Relaxed structures: MgSe

Biaxial strain was applied to MgSe in the (001) plane. Positive strain is tensile. The atoms and the rest of the lattice relaxed, so that the only stress is the imposed one.

MgSe (F-43m), relaxed in SOGGA11 (VASP) (doubtful: the cells may be in different spin or electronic states, so their differences needn't come from the stated change):
{"group": "F-43m", "cell": {"a": 6.039}, "sites": [["Mg", "4a", 0, 0, 0], ["Se", "4d", 0.25, 0.25, 0.75]]}

MgSe (F-43m), relaxed in vdW-DF-C09 (SIESTA):
{"group": "F-43m", "cell": {"a": 5.976}, "sites": [["Mg", "4a", 0, 0, 0], ["Se", "4c", 0.25, 0.25, 0.25]]}

MgSe (F-43m), -1.6% biaxial strain in the (001) plane, relaxed in r2SCAN (VASP):
{"group": "I-4m2", "cell": {"a": 4.132, "c": 6.064}, "sites": [["Mg", "2a", 0, 0, 0], ["Se", "2d", 0, 0.5, 0.75]]}

MgSe (F-43m), -1.6% biaxial strain in the (001) plane, relaxed in PBEsol (Quantum ESPRESSO):
{"group": "I-4m2", "cell": {"a": 4.131, "c": 6.069}, "sites": [["Mg", "2a", 0, 0, 0], ["Se", "2d", 0, 0.5, 0.75]]}

MgSe (F-43m), -1.6% biaxial strain in the (001) plane, relaxed in SOGGA11 (VASP) (doubtful: the cells may be in different spin or electronic states, so their differences needn't come from the stated change):
{"group": "I-4m2", "cell": {"a": 4.202, "c": 6.149}, "sites": [["Mg", "2a", 0, 0, 0], ["Se", "2d", 0, 0.5, 0.75]]}

MgSe (F-43m), -1.6% biaxial strain in the (001) plane, relaxed in vdW-DF-C09 (SIESTA):
{"group": "I-4m2", "cell": {"a": 4.158, "c": 6.106}, "sites": [["Mg", "2a", 0, 0, 0], ["Se", "2d", 0, 0.5, 0.75]]}

MgSe (F-43m), -0.8% biaxial strain in the (001) plane, relaxed in r2SCAN (VASP):
{"group": "I-4m2", "cell": {"a": 4.166, "c": 6.002}, "sites": [["Mg", "2a", 0, 0, 0], ["Se", "2d", 0, 0.5, 0.75]]}

MgSe (F-43m), -0.8% biaxial strain in the (001) plane, relaxed in PBEsol (Quantum ESPRESSO):
{"group": "I-4m2", "cell": {"a": 4.165, "c": 6.004}, "sites": [["Mg", "2a", 0, 0, 0], ["Se", "2d", 0, 0.5, 0.75]]}

MgSe (F-43m), -0.8% biaxial strain in the (001) plane, relaxed in SOGGA11 (VASP) (doubtful: the cells may be in different spin or electronic states, so their differences needn't come from the stated change):
{"group": "I-4m2", "cell": {"a": 4.236, "c": 6.094}, "sites": [["Mg", "2a", 0, 0, 0], ["Se", "2d", 0, 0.5, 0.75]]}

MgSe (F-43m), -0.8% biaxial strain in the (001) plane, relaxed in vdW-DF-C09 (SIESTA):
{"group": "I-4m2", "cell": {"a": 4.191, "c": 6.042}, "sites": [["Mg", "2a", 0, 0, 0], ["Se", "2d", 0, 0.5, 0.75]]}

MgSe (F-43m), +0.8% biaxial strain in the (001) plane, relaxed in r2SCAN (VASP):
{"group": "I-4m2", "cell": {"a": 4.233, "c": 5.872}, "sites": [["Mg", "2a", 0, 0, 0], ["Se", "2d", 0, 0.5, 0.75]]}

MgSe (F-43m), +0.8% biaxial strain in the (001) plane, relaxed in PBEsol (Quantum ESPRESSO):
{"group": "I-4m2", "cell": {"a": 4.232, "c": 5.868}, "sites": [["Mg", "2a", 0, 0, 0], ["Se", "2d", 0, 0.5, 0.75]]}

MgSe (F-43m), +0.8% biaxial strain in the (001) plane, relaxed in vdW-DF-C09 (SIESTA):
{"group": "I-4m2", "cell": {"a": 4.259, "c": 5.907}, "sites": [["Mg", "2a", 0, 0, 0], ["Se", "2d", 0, 0.5, 0.75]]}

MgSe (F-43m), +1.6% biaxial strain in the (001) plane, relaxed in r2SCAN (VASP):
{"group": "I-4m2", "cell": {"a": 4.267, "c": 5.804}, "sites": [["Mg", "2a", 0, 0, 0], ["Se", "2d", 0, 0.5, 0.75]]}

MgSe (F-43m), +1.6% biaxial strain in the (001) plane, relaxed in PBEsol (Quantum ESPRESSO):
{"group": "I-4m2", "cell": {"a": 4.265, "c": 5.796}, "sites": [["Mg", "2a", 0, 0, 0], ["Se", "2d", 0, 0.5, 0.75]]}

MgSe (F-43m), +1.6% biaxial strain in the (001) plane, relaxed in SOGGA11 (VASP) (doubtful: the cells may be in different spin or electronic states, so their differences needn't come from the stated change):
{"group": "I-4m2", "cell": {"a": 4.338, "c": 6.025}, "sites": [["Mg", "2a", 0, 0, 0], ["Se", "2d", 0, 0.5, 0.75]]}

MgSe (F-43m), +1.6% biaxial strain in the (001) plane, relaxed in vdW-DF-C09 (SIESTA):
{"group": "I-4m2", "cell": {"a": 4.293, "c": 5.836}, "sites": [["Mg", "2a", 0, 0, 0], ["Se", "2d", 0, 0.5, 0.75]]}

MgSe (F-43m), +1.6% biaxial strain in the (001) plane, other dimensions held, relaxed in r2SCAN (VASP):
{"group": "I-4m2", "cell": {"a": 4.267, "c": 5.939}, "sites": [["Mg", "2a", 0, 0, 0], ["Se", "2d", 0, 0.5, 0.75]]}

MgSe (F-43m), +1.6% biaxial strain in the (001) plane, other dimensions held, relaxed in PBEsol (Quantum ESPRESSO):
{"group": "I-4m2", "cell": {"a": 4.265, "c": 5.937}, "sites": [["Mg", "2a", 0, 0, 0], ["Se", "2d", 0, 0.5, 0.75]]}

MgSe (F-43m), +1.6% biaxial strain in the (001) plane, other dimensions held, relaxed in SOGGA11 (VASP) (doubtful: the cells may be in different spin or electronic states, so their differences needn't come from the stated change):
{"group": "I-4m2", "cell": {"a": 4.338, "c": 6.039}, "sites": [["Mg", "2a", 0, 0, 0], ["Se", "2d", 0, 0.5, 0.75]]}

MgSe (F-43m), +1.6% biaxial strain in the (001) plane, other dimensions held, relaxed in vdW-DF-C09 (SIESTA):
{"group": "I-4m2", "cell": {"a": 4.293, "c": 5.975}, "sites": [["Mg", "2a", 0, 0, 0], ["Se", "2d", 0, 0.5, 0.75]]}
